Cu3V2O8 (P-1)

The starting structure is Materials Project mp-504747.

VASP relaxed the atoms and the lattice in PBE+U, with PBE PAW potentials (O, V_pv, Cu), a 520 eV cutoff, Gaussian smearing of 0.05 eV, U = 3.25 eV on V d and 5×4×2 k-points along the computed cell's own vectors. r2SCAN was run once at that geometry, with no U, from the same starting spins. The spins are collinear and spin–orbit coupling is left out, so no moment has an orbital part. An atom's moment is the part within a sphere round it, so the atoms' moments needn't add up to the cell's. In a test, a search of spin orders like the one below ended with antiparallel spins for three in four known antiferromagnets, and with parallel ones for seven in eight ferromagnets.

Computing times, on virtual CPUs of a shared Intel Xeon server
Method | k-points | Work | Runs | Total CPU time
PBE+U (VASP) | 5×4×2 | 1 cell of 26 atoms, relaxed | 16 | 11 h
r2SCAN (VASP) | 5×4×2 | 1 cell of 26 atoms, fixed geometry | 1 | 2.1 h
A total includes any relaxation, mostly from another method's geometry, and further runs for band edges, spin states, other properties or references, whose cells and meshes can differ.

The PBE+U formation energy is against the pure elements, each relaxed by the same method but with no U on V. It includes the fitted corrections of Wang et al. (2021) that the Materials Project uses: −0.687 eV for each O and −1.700 eV for each V. In a test on known compounds, such values lay typically 0.05 eV per atom from measured enthalpies, and over 0.18 in one case of ten. It doesn't show whether the crystal is stable against other compounds.

The crystal is triclinic (P-1). Its 26-atom cell in JSON:
{"lattice_angstrom": [[5.1659, 0.2243, -0.0685], [2.4481, 5.9179, -0.2391], [-1.8111, -1.3696, 12.5054]], "species": ["O", "O", "O", "O", "O", "O", "O", "O", "O", "O", "O", "O", "O", "O", "O", "O", "V", "V", "V", "V", "Cu", "Cu", "Cu", "Cu", "Cu", "Cu"], "fractional": [[0.6149, 0.0683, 0.1864], [0.3851, 0.4317, 0.3136], [0.8003, 0.2938, 0.4811], [0.1997, 0.2062, 0.0189], [0.6687, 0.7258, 0.4313], [0.8798, 0.5721, 0.1693], [0.3313, 0.7742, 0.0687], [0.1202, 0.9279, 0.3307], [0.6149, 0.5683, 0.6864], [0.3851, 0.9317, 0.8136], [0.8003, 0.7938, 0.9811], [0.1997, 0.7062, 0.5189], [0.6687, 0.2258, 0.9313], [0.8798, 0.0721, 0.6693], [0.3313, 0.2742, 0.5687], [0.1202, 0.4279, 0.8307], [0.6547, 0.797, 0.102], [0.3453, 0.703, 0.398], [0.6547, 0.297, 0.602], [0.3453, 0.203, 0.898], [0.7436, 0.1605, 0.3337], [0.2564, 0.3395, 0.1663], [0.0, 0.0, 0.0], [0.7436, 0.6605, 0.8337], [0.2564, 0.8395, 0.6663], [0.0, 0.5, 0.5]]}

Spin moments in μB, in the same order of atoms:
PBE+U: 0.00 0.00 0.00 0.00 −0.04 −0.04 0.04 0.04 0.00 0.00 0.00 0.00 0.04 0.04 −0.04 −0.04 0.01 −0.01 −0.01 0.01 0.50 −0.50 0.48 −0.50 0.50 −0.48
r2SCAN: 0.00 0.00 0.00 0.00 −0.05 −0.04 0.05 0.04 0.00 0.00 0.00 0.00 0.05 0.04 −0.05 −0.04 0.00 0.00 0.00 0.00 0.61 −0.61 0.59 −0.61 0.61 −0.59

Property | Method and value
Net spin moment of the 26-atom cell | PBE+U gives 0.00 μB, r2SCAN gives 0.00 μB
Formation energy | PBE+U gives −1.665 eV/atom
Volume | PBE+U gives 14.36 Å³ per atom

In PBE+U the state given has antiparallel spins that cancel, and a gap at the computed k-points. Its spins started with sizes of 1 μB on Cu. The cell was doubled to hold this order. The crystal was first relaxed from a start with parallel spins, and two other patterns of signs were then tried at that geometry. The lower lay 27 meV per atom of Cu below the first state, so it was relaxed in its turn and is the one given. The first had parallel spins, with a net moment of 6.00 μB for this cell. An order that wasn't tried may lie lower. The relaxation kept the symmetry of the atoms and their starting spins. Any distortions of under 0.02 Å were then averaged out.